Hexagonal WMoCo3Ru3 from first principles

This crystal was derived from WMoRu6 (P-6m2; itself made from MoRu3 by substitution) by making a 1 + 1 superlattice of Ru and Co (0001) planes.

How was it computed?
We optimised the atoms and lattice with plane-wave PBE in VASP, keeping the symmetry. We then ran r2SCAN (Quantum ESPRESSO) on the result. For comparison we relaxed it with the machine-learned potential SevenNet-0.

Computing times, on virtual CPUs of a shared server
Method | k-points | One run
PBE (VASP) | 9×9×9 | not given
r2SCAN (Quantum ESPRESSO) | 9×9×9 | 4.8 min on 16 CPUs
SevenNet-0 | n/a | under 1 s on 1 CPU
One run is the wall time to compute the 8-atom cell from scratch, at fixed geometry with those k-points, plus any analysis of its bands, orbitals and charges, which differs between methods.

The density of states is a broadened average over interpolated bands, and can be 20% or more from the value at the Fermi level itself. The properties listed below are for a state with no moment on Co.

Where are the atoms?
data_WMoCo3Ru3
_symmetry_space_group_name_H-M 'P-6m2'
_symmetry_Int_Tables_number 187
_cell_length_a 5.346
_cell_length_b 5.346
_cell_length_c 4.217
_cell_angle_alpha 90
_cell_angle_beta 90
_cell_angle_gamma 120
loop_
_atom_site_label
_atom_site_fract_x
_atom_site_fract_y
_atom_site_fract_z
Mo1 0 0 0
Co1 0.3289 0.1644 0.5
Ru1 0.5056 0.0112 0
W1 0.3333 0.6667 0.5

What does the calculation predict?
Property | Method and value
Formation energy (eV/atom) | PBE gives −0.022, SevenNet-0 gives −0.045
Volume per atom (Å³) | PBE gives 13.05, SevenNet-0 gives 13.22
Bulk modulus (GPa) | SevenNet-0 gives 248
Density of states within 0.4 eV of E_F (states/eV per atom) | PBE gives 0.96, r2SCAN gives 0.88

It has no band gap in PBE, and the states at the Fermi level are mainly Co d and Ru d.

What is known of its stability?
At 0 K, SevenNet-0 finds no imaginary vibration in a supercell of 64 atoms.